Relaxed structures: TaW2MoS8

One point defect at a time was put into TaW2MoS8: S vacancy (site 3 of 4); W vacancy. The perfect cell has 36 atoms. Its lattice was held, and the atoms relaxed.

A neutral S vacancy (site 3 of 4) in TaW2MoS8 (P-6m2), 36-atom cell, relaxed in PBE+D3(BJ) (GPAW):
{"group": "P31m", "cell": {"a": 5.525, "c": 24.088}, "sites": [["Mo", "1a", 0, 0, 0.4997], ["Mo", "2b", "1/3", "2/3", 0.4996], ["S", "1a", 0, 0, 0.1869], ["S", "1a", 0, 0, 0.6845], ["S", "1a", 0, 0, 0.8141], ["S", "2b", "1/3", "2/3", 0.1865], ["S", "2b", "1/3", "2/3", 0.3156], ["S", "2b", "1/3", "2/3", 0.6845], ["S", "2b", "1/3", "2/3", 0.8141], ["S", "3c", 0, 0.6665, 0.9333], ["S", "3c", 0, 0.6666, 0.5641], ["S", "3c", 0, 0.667, 0.0667], ["S", "3c", 0, 0.667, 0.4352], ["Ta", "1a", 0, 0, 0.9999], ["Ta", "2b", "1/3", "2/3", 0.0001], ["W", "3c", 0, 0.6667, 0.7493], ["W", "3c", 0, 0.6712, 0.2511]]}

A neutral W vacancy in TaW2MoS8 (P-6m2), 36-atom cell, relaxed in PBE+D3(BJ) (GPAW):
{"group": "P31m", "cell": {"a": 5.525, "c": 24.088}, "sites": [["Mo", "3c", 0, 0.3336, 0.4986], ["S", "1a", 0, 0, 0.0684], ["S", "1a", 0, 0, 0.4341], ["S", "1a", 0, 0, 0.5629], ["S", "1a", 0, 0, 0.935], ["S", "2b", "1/3", "2/3", 0.0684], ["S", "2b", "1/3", "2/3", 0.434], ["S", "2b", "1/3", "2/3", 0.563], ["S", "2b", "1/3", "2/3", 0.9348], ["S", "3c", 0, 0.3333, 0.6846], ["S", "3c", 0, 0.3333, 0.8143], ["S", "3c", 0, 0.3454, 0.1863], ["S", "3c", 0, 0.347, 0.3144], ["Ta", "3c", 0, 0.3336, 0.0018], ["W", "1a", 0, 0, 0.7494], ["W", "2b", "1/3", "2/3", 0.2501], ["W", "2b", "1/3", "2/3", 0.7494]]}
